CaLu2AlO (P4/mmm)

CaLu2AlO was modelled from CaY2AlO (P4/mmm) by replacing Y by Lu.

Structure relaxed by r2SCAN in our DFT code. Relaxed separately: PBEsol (our DFT code).

Computing times, on virtual CPUs of a shared AMD EPYC server
Method | k-points | One run
r2SCAN (our DFT code) | 8×8×8 | 44 s on 1 CPU
PBEsol (our DFT code) | 8×8×8 | 28 s on 1 CPU
LAK (VASP) | 8×8×8 | not given
SCAN+rVV10 (VASP) | 8×8×8 | not given
HSE06 (our DFT code) | 7×7×7 | 34 s on 4 CPUs
HSE12s (our DFT code) | 7×7×7 | 41 s on 4 CPUs
One run is the wall time to compute the 5-atom cell from scratch, at fixed geometry with those k-points, plus any analysis of its bands, orbitals and charges, which differs between methods.

The plasma energy is the unscreened one, from the bands' slopes on the Fermi surface, which was sampled on a fine grid of its own, and not on the k-mesh. It is not the plasmon's energy, which is shifted by transitions between bands. Among metals that have been measured, Drude fits to optical data mostly come within 10% of such values for simple and noble metals. They are up to about 40% lower for transition metals and their compounds, and lower still for strongly correlated ones. The mean over directions is a root mean square. The resistivity is only the part that phonons cause in a perfect, ordered crystal, by the Boltzmann equation with harmonic phonons and no thermal expansion. In tests, half of 74 compounds measured 1.1 to 2 times r2SCAN's value, or 1.2 to 2.1 times PBEsol's, in part from their defects. A quarter measured more, carbides often several times as much, and a few about a third less than was computed. Oxides are less sure: in IrO₂, both functionals give only about a quarter of a clean crystal's value. The mean over directions is the inverse of the mean conductivity, and is near a polycrystal's value.

Formation energy (eV/atom): r2SCAN gives −1.394, PBEsol gives −1.318
Volume per atom (Å³): r2SCAN gives 19.97, PBEsol gives 19.53
Resistivity from phonons at 300 K (mean over directions), in μΩ cm: PBEsol gives 28.1
Drude plasma energy (mean over directions), in eV: r2SCAN gives 3.51, PBEsol gives 3.48

It has no band gap in r2SCAN, and the states at the Fermi level are mainly Lu d. It has none in HSE06 or HSE12s either.

At 0 K, PBEsol finds no imaginary vibration in a supercell of 135 atoms.

The crystal is tetragonal (P4/mmm). Its primitive cell in JSON:
{"lattice_angstrom": [[4.6196, 0.0, 0.0], [0.0, 4.6196, 0.0], [0.0, 0.0, 4.6792]], "species": ["O", "Al", "Ca", "Lu", "Lu"], "fractional": [[0.0, 0.0, 0.5], [0.5, 0.5, 0.0], [0.0, 0.0, 0.0], [0.0, 0.5, 0.5], [0.5, 0.0, 0.5]]}